Monoclinic Ag3Fe2VO6 from first principles

The starting structure is that of Cu3Fe2VO6 (P-3m1), with Cu replaced by Ag.

VASP relaxed the atoms and the lattice in PBE+U, with PBE PAW potentials (O, V_pv, Fe_pv, Ag), a 520 eV cutoff, Gaussian smearing of 0.05 eV, U = 3.25 eV on V d, U = 5.3 eV on Fe d and 8×4×1 k-points along the computed cell's own vectors. r2SCAN was run once at that geometry, with no U, from the same starting spins. The spins are collinear and spin–orbit coupling is left out, so no moment has an orbital part. An atom's moment is the part within a sphere round it, so the atoms' moments needn't add up to the cell's. In a test, such moments on V to Ni lay typically 0.2 to 0.4 μB from measured ordered moments. In a test, a search of spin orders like the one below ended with antiparallel spins for three in four known antiferromagnets, and with parallel ones for seven in eight ferromagnets.

Computing times, on virtual CPUs of a shared server
Method | k-points | Work | Runs | Total CPU time
PBE+U (VASP) | 8×4×1 | 1 cell of 24 atoms, relaxed | 10 | 8.2 h
r2SCAN (VASP) | 8×4×1 | 1 cell of 24 atoms, fixed geometry | 1 | 1.8 h
A total includes any relaxation, mostly from another method's geometry, and further runs for band edges, spin states, other properties or references, whose cells and meshes can differ.

The relaxed crystal lies within 0.1 Å of the higher symmetry P-3m1. In a test of crystals so near a higher symmetry, about one in twenty had stopped over 1 meV per atom short of its minimum. The PBE+U formation energy is against the pure elements, each relaxed by the same method but with no U on V or Fe. It includes the fitted corrections of Wang et al. (2021) that the Materials Project uses: −0.687 eV for each O, −1.700 eV for each V and −2.256 eV for each Fe. In a test on known compounds, such values lay typically 0.05 eV per atom from measured enthalpies, and over 0.18 in one case of ten. It doesn't show whether the crystal is stable against other compounds.

The crystal is monoclinic (C2/m). Its 24-atom cell in extended XYZ format, in Å:
24
Lattice="3.0699 0 0 0 5.3674 0.0192 0 0.0681 18.7746" pbc="T T T"
O 1.535 0.924 13.531
O 0 1.801 1.041
O 0 5.391 7.305
O 0 0.044 11.489
O 1.535 0.95 17.743
O 0 1.827 5.253
O 0 3.608 13.541
O 1.535 4.485 1.051
O 1.535 2.708 7.296
O 1.535 2.728 11.498
O 0 3.634 17.752
O 1.535 4.511 5.262
V 0 0 0
V 1.535 2.684 0.01
Fe 1.535 0.925 6.269
Fe 0 1.827 12.515
Fe 0 3.609 6.279
Fe 1.535 4.51 12.524
Ag 0 0.034 9.387
Ag 1.535 0.928 15.635
Ag 0 1.823 3.15
Ag 1.535 2.718 9.397
Ag 0 3.612 15.644
Ag 1.535 4.507 3.159

Spin moments in μB, in the same order of atoms:
PBE+U: 0.08 0.02 0.08 −0.08 −0.02 0.08 −0.08 −0.02 −0.08 0.08 0.02 −0.08 1.87 −1.87 4.28 4.28 −4.28 −4.28 0.00 0.00 0.00 0.00 0.00 0.00
r2SCAN: 0.10 0.03 0.10 −0.10 −0.03 0.09 −0.10 −0.03 −0.10 0.10 0.03 −0.09 1.78 −1.78 4.10 4.09 −4.10 −4.09 0.00 0.00 0.00 0.00 0.00 0.00

Net spin moment of the 24-atom cell: PBE+U gives 0.00 μB, r2SCAN gives 0.00 μB
Formation energy: PBE+U gives −1.414 eV/atom
Volume: PBE+U gives 12.89 Å³ per atom

In PBE+U the state given has antiparallel spins that cancel, and a gap at the computed k-points. Its spins started with sizes of 3 μB on V and 5 μB on Fe. The cell was doubled to hold this order. The crystal was first relaxed from a start with parallel spins, and two other patterns of signs were then tried at that geometry. The lower lay 149 meV per atom of Fe or V below the first state, so it was relaxed in its turn and is the one given. The first had parallel spins, with a net moment of 24.00 μB for this cell. An order that wasn't tried may lie lower. The relaxation kept the symmetry of the atoms and their starting spins. Any distortions of under 0.02 Å were then averaged out. The crystal started in the space group P-3m1 and ended in C2/m. That change may belong to this one state at 0 K, and need not be seen in a sample.